Relaxed structures: SiGe

In SiGe, one Ge atom in 16 was replaced by Al, As or Sn. All runs used one cell of 32 atoms, in which the atoms and the lattice relaxed.

Al substituting for Ge in SiGe (Iba2), 1 in 16, relaxed in PBE:
32
Lattice="6.8553 -0.0033 6.859 6.8259 0.0282 -6.8297 6.8531 6.8566 -0.0012" pbc="T T T"
Si 7.792 1.067 -5.866
Ge 9.189 2.44 -4.453
Ge 12.685 4.399 -4.39
Al 14.693 5.929 -4.397
Si 5.87 1.031 -2.426
Si 7.857 2.37 -2.384
Si 11.236 4.486 -2.418
Si 9.257 5.827 -2.394
Si 16.153 5.848 -2.394
Ge 2.377 1.025 -1.039
Ge 9.235 0.987 -0.971
Ge 4.479 2.429 -1.028
Ge 11.254 2.502 -0.964
Ge 7.889 4.421 -1.006
Ge 14.747 4.457 -1.012
Ge 12.641 5.861 -1.022
Si 7.834 1.072 1.044
Si 5.815 2.364 1.039
Si 12.697 2.43 1.024
Si 9.287 4.469 1.007
Si 16.126 4.488 1.035
Si 11.258 5.804 1.026
Si 18.145 5.789 1.077
Ge 4.434 0.97 2.424
Ge 11.323 1.01 2.405
Ge 9.239 2.462 2.414
Ge 12.65 4.44 2.432
Ge 14.732 5.883 2.421
Si 7.838 2.401 4.433
Si 5.828 1.072 4.471
Si 11.302 4.49 4.491
Ge 12.69 5.883 5.87

As substituting for Ge in SiGe (Iba2), 1 in 16, relaxed in PBE:
32
Lattice="6.8499 0.0104 6.8418 6.848 0.0054 -6.8399 6.8569 6.8595 0.0034" pbc="T T T"
Si 7.876 1.087 -5.848
Ge 9.248 2.457 -4.425
Ge 12.615 4.372 -4.446
As 14.715 5.91 -4.409
Si 5.847 1.063 -2.398
Si 7.846 2.387 -2.393
Si 11.269 4.483 -2.391
Si 9.275 5.802 -2.405
Si 16.172 5.818 -2.39
Ge 2.403 0.979 -1.037
Ge 9.246 0.997 -1.017
Ge 4.461 2.445 -1.018
Ge 11.306 2.462 -0.998
Ge 7.883 4.428 -1.003
Ge 14.741 4.436 -1.029
Ge 12.658 5.885 -1.016
Si 7.856 1.047 1.016
Si 5.856 2.349 0.995
Si 12.706 2.38 1.021
Si 9.26 4.514 1.047
Si 16.141 4.488 1.002
Si 11.28 5.817 1.032
Si 18.126 5.831 1.015
Ge 4.464 0.99 2.417
Ge 11.31 1.003 2.413
Ge 9.226 2.453 2.408
Ge 12.682 4.419 2.399
Ge 14.755 5.87 2.396
Si 5.845 1.073 4.449
Si 7.844 2.389 4.443
Si 11.303 4.478 4.431
Ge 12.663 5.893 5.826

Sn substituting for Ge in SiGe (Iba2), 1 in 16, relaxed in PBE:
32
Lattice="6.8884 -0.0033 6.8902 6.8614 0.0238 -6.8633 6.8852 6.8873 -0.0001" pbc="T T T"
Si 7.87 1.197 -5.928
Ge 9.265 2.485 -4.454
Ge 12.603 4.375 -4.447
Sn 14.775 5.937 -4.426
Si 5.896 1.041 -2.435
Si 7.892 2.377 -2.406
Si 11.282 4.518 -2.392
Si 9.289 5.842 -2.402
Si 16.265 5.836 -2.274
Ge 2.401 1.03 -1.073
Ge 9.269 1.02 -0.971
Ge 4.509 2.432 -1.04
Ge 11.325 2.496 -0.981
Ge 7.921 4.431 -1.024
Ge 14.792 4.445 -0.983
Ge 12.712 5.894 -1.028
Si 9.412 4.408 0.933
Si 5.842 2.336 1.03
Si 12.733 2.442 1.04
Si 11.329 5.831 1.023
Si 18.195 5.839 1.05
Si 7.882 1.078 1.059
Si 16.185 4.527 1.054
Ge 4.456 0.97 2.433
Ge 11.381 1.004 2.42
Ge 9.292 2.456 2.428
Ge 12.709 4.468 2.436
Ge 14.795 5.917 2.441
Si 5.864 1.074 4.486
Si 7.88 2.409 4.453
Si 11.387 4.5 4.515
Ge 12.751 5.91 5.895
